Relaxed structures: Sc4Ag2ZnGa

Films of Sc4Ag2ZnGa with (11-20) faces were cut to different thicknesses. Each has the bulk's composition, and bare surfaces. Indices refer to the conventional cell of the ordered crystal (R-3m). On the cubic axes of the simpler crystal in which Zn and Ga aren't told apart, (11-20) is of the type {110}. The in-plane lattice was held at the bulk's, and all atoms relaxed.

The (11-20) surface of Sc4Ag2ZnGa (R-3m), 4.7 Å film, relaxed in r2SCAN:
16
Lattice="8.2908 -0.0013 0 -2.759 7.8129 0 0 0 15.3698" pbc="T T F"
Ga 4.145 -0.001 6.412
Sc 6.836 0.944 6.526
Sc 4.13 2.863 6.535
Sc 1.402 4.948 6.535
Sc -1.304 6.868 6.526
Ag 1.308 1.986 6.621
Ag 4.224 5.825 6.621
Zn -1.38 3.906 6.653
Zn 0 0 8.717
Ag 5.604 1.919 8.748
Ag -0.072 5.893 8.748
Sc 2.782 1.042 8.835
Sc 0.076 2.961 8.844
Sc 5.456 4.85 8.844
Sc 2.75 6.77 8.835
Ga 2.766 3.906 8.957

The (11-20) surface of Sc4Ag2ZnGa (R-3m), 4.7 Å film, relaxed in PBEsol:
16
Lattice="8.2164 -0.001 0 -2.734 7.7421 0 0 0 15.3698" pbc="T T F"
Ga 4.108 -0.001 6.479
Sc 6.797 0.938 6.498
Sc 4.091 2.855 6.51
Sc 1.392 4.886 6.51
Sc -1.314 6.803 6.498
Ag 1.315 1.959 6.684
Zn -1.367 3.871 6.683
Ag 4.168 5.782 6.684
Zn 0 0 8.687
Ag 5.535 1.911 8.686
Ag -0.052 5.83 8.686
Sc 2.759 1.015 8.86
Sc 0.053 2.932 8.872
Ga 2.741 3.871 8.891
Sc 5.43 4.809 8.872
Sc 2.724 6.726 8.86

The (11-20) surface of Sc4Ag2ZnGa (R-3m), 7.1 Å film, relaxed in r2SCAN:
24
Lattice="8.2908 -0.0013 0 -2.759 7.8129 0 0 0 17.7396" pbc="T T F"
Ga 4.145 -0.001 6.339
Sc 6.833 0.955 6.469
Sc 4.146 2.858 6.491
Sc 1.386 4.953 6.491
Sc -1.301 6.856 6.469
Ag 1.344 1.961 6.649
Zn -1.38 3.906 6.575
Ag 4.188 5.851 6.649
Zn 0 0 8.87
Sc 2.801 0.94 8.87
Ag 5.66 2.042 8.87
Sc 0.023 2.916 8.87
Ga 2.766 3.906 8.87
Sc 5.509 4.896 8.87
Ag -0.128 5.77 8.87
Sc 2.731 6.872 8.87
Ag 1.344 1.961 11.091
Ag 4.188 5.851 11.091
Sc 4.146 2.858 11.248
Zn -1.38 3.906 11.164
Sc 1.386 4.953 11.248
Sc 6.833 0.955 11.27
Sc -1.301 6.856 11.27
Ga 4.145 -0.001 11.401

The (11-20) surface of Sc4Ag2ZnGa (R-3m), 7.1 Å film, relaxed in PBEsol:
24
Lattice="8.2164 -0.001 0 -2.734 7.7421 0 0 0 17.7396" pbc="T T F"
Ga 4.108 -0.001 6.38
Sc 6.786 0.951 6.485
Sc 4.106 2.848 6.505
Sc 1.376 4.893 6.505
Sc -1.304 6.79 6.485
Zn -1.367 3.871 6.594
Ag 1.344 1.935 6.679
Ag 4.138 5.806 6.679
Zn 0 0 8.87
Sc 2.775 0.932 8.87
Ag 5.586 2.01 8.87
Sc 0.015 2.89 8.87
Ga 2.741 3.871 8.87
Sc 5.468 4.851 8.87
Ag -0.103 5.731 8.87
Sc 2.707 6.809 8.87
Ag 1.344 1.935 11.06
Zn -1.367 3.871 11.146
Ag 4.138 5.806 11.06
Sc 4.106 2.848 11.235
Sc 1.376 4.893 11.235
Sc 6.786 0.951 11.254
Sc -1.304 6.79 11.254
Ga 4.108 -0.001 11.359

The (11-20) surface of Sc4Ag2ZnGa (R-3m), 9.5 Å film, relaxed in r2SCAN:
32
Lattice="8.2908 -0.0013 0 -2.759 7.8129 0 0 0 20.1094" pbc="T T F"
Ga 4.145 -0.001 6.391
Sc 6.851 0.956 6.47
Sc 4.146 2.871 6.451
Sc 1.386 4.941 6.451
Sc -1.319 6.856 6.47
Zn -1.38 3.906 6.585
Ag 1.348 1.966 6.661
Ag 4.184 5.846 6.661
Zn 0 0 8.787
Ag 5.589 2.018 8.834
Ga 2.766 3.906 8.769
Ag -0.057 5.794 8.834
Sc 2.785 0.953 8.893
Sc 0.009 2.916 8.882
Sc 5.523 4.896 8.882
Sc 2.746 6.858 8.893
Sc 6.902 0.989 11.228
Sc 4.126 2.952 11.217
Sc 1.406 4.86 11.217
Sc -1.371 6.822 11.228
Ga 4.145 -0.001 11.34
Ag 1.322 1.887 11.276
Zn -1.38 3.906 11.322
Ag 4.209 5.924 11.276
Ag 5.563 1.939 13.449
Ag -0.032 5.872 13.449
Zn 0 0 13.525
Sc 0.061 2.949 13.64
Sc 5.471 4.862 13.64
Sc 2.766 1.035 13.659
Ga 2.766 3.906 13.719
Sc 2.766 6.777 13.659

The (11-20) surface of Sc4Ag2ZnGa (R-3m), 9.5 Å film, relaxed in PBEsol:
32
Lattice="8.2164 -0.001 0 -2.734 7.7421 0 0 0 20.1094" pbc="T T F"
Ga 4.108 -0.001 6.489
Sc 6.813 0.95 6.472
Sc 4.102 2.868 6.462
Sc 1.381 4.873 6.462
Sc -1.33 6.791 6.472
Zn -1.367 3.871 6.629
Ag 1.348 1.939 6.715
Ag 4.134 5.802 6.715
Zn 0 0 8.758
Ag 5.516 1.975 8.787
Ga 2.741 3.871 8.769
Ag -0.033 5.766 8.787
Sc 2.749 0.948 8.928
Sc 0 2.892 8.91
Sc 5.482 4.849 8.91
Sc 2.733 6.793 8.928
Sc 6.849 0.978 11.199
Sc 4.101 2.922 11.181
Sc 1.382 4.819 11.181
Sc -1.367 6.763 11.199
Ga 4.108 -0.001 11.34
Ag 1.334 1.895 11.323
Ag 4.149 5.846 11.323
Zn -1.367 3.871 11.352
Ag 5.501 1.931 13.395
Ag -0.019 5.81 13.395
Zn 0 0 13.48
Sc 2.748 1.002 13.648
Sc 0.037 2.92 13.638
Ga 2.741 3.871 13.62
Sc 5.446 4.821 13.638
Sc 2.735 6.739 13.648

The (11-20) surface of Sc4Ag2ZnGa (R-3m), 11.8 Å film, relaxed in r2SCAN:
40
Lattice="8.2908 -0.0013 0 -2.759 7.8129 0 0 0 22.4792" pbc="T T F"
Ga 4.145 -0.001 6.371
Sc 6.84 0.966 6.443
Sc -1.309 6.846 6.443
Sc 4.144 2.873 6.459
Zn -1.38 3.906 6.547
Sc 1.387 4.938 6.459
Ag 1.343 1.959 6.63
Ag 4.188 5.852 6.63
Zn 0 0 8.753
Ga 2.766 3.906 8.808
Sc 2.781 0.959 8.865
Ag 5.62 2.004 8.869
Sc 0.015 2.919 8.853
Sc 5.517 4.893 8.853
Ag -0.088 5.808 8.869
Sc 2.751 6.853 8.865
Ga 4.145 -0.001 11.24
Sc 6.927 0.959 11.24
Ag 1.369 1.95 11.24
Sc 4.143 2.928 11.24
Zn -1.38 3.906 11.24
Sc 1.388 4.883 11.24
Ag 4.163 5.861 11.24
Sc -1.396 6.852 11.24
Sc 2.781 0.959 13.615
Ag 5.62 2.004 13.611
Sc 0.015 2.919 13.626
Sc 5.517 4.893 13.626
Ag -0.088 5.808 13.611
Sc 2.751 6.853 13.615
Zn 0 0 13.727
Ga 2.766 3.906 13.672
Ag 1.343 1.959 15.849
Ag 4.188 5.852 15.849
Zn -1.38 3.906 15.933
Sc 6.84 0.966 16.036
Sc 4.144 2.873 16.02
Sc 1.387 4.938 16.02
Sc -1.309 6.846 16.036
Ga 4.145 -0.001 16.109

The (11-20) surface of Sc4Ag2ZnGa (R-3m), 11.8 Å film, relaxed in PBEsol:
40
Lattice="8.2164 -0.001 0 -2.734 7.7421 0 0 0 22.4792" pbc="T T F"
Ga 4.108 -0.001 6.435
Sc 6.792 0.959 6.475
Sc 4.104 2.86 6.492
Sc 1.378 4.881 6.492
Sc -1.31 6.782 6.475
Zn -1.367 3.871 6.6
Ag 1.341 1.936 6.683
Ag 4.141 5.805 6.683
Zn 0 0 8.769
Ga 2.741 3.871 8.826
Sc 2.754 0.951 8.888
Ag 5.552 1.976 8.874
Sc 0.009 2.893 8.881
Sc 5.473 4.848 8.881
Ag -0.069 5.765 8.874
Sc 2.728 6.79 8.888
Ga 4.108 -0.001 11.24
Sc 6.866 0.956 11.24
Ag 1.372 1.933 11.24
Sc 4.111 2.904 11.24
Zn -1.367 3.871 11.24
Sc 1.371 4.837 11.24
Ag 4.11 5.808 11.24
Sc -1.383 6.785 11.24
Sc 2.754 0.951 13.591
Ag 5.552 1.976 13.606
Sc 0.009 2.893 13.599
Sc 5.473 4.848 13.599
Ag -0.069 5.765 13.606
Sc 2.728 6.79 13.591
Zn 0 0 13.71
Ga 2.741 3.871 13.654
Ag 1.341 1.936 15.797
Ag 4.141 5.805 15.797
Zn -1.367 3.871 15.88
Ga 4.108 -0.001 16.044
Sc 6.792 0.959 16.005
Sc 4.104 2.86 15.987
Sc 1.378 4.881 15.987
Sc -1.31 6.782 16.005
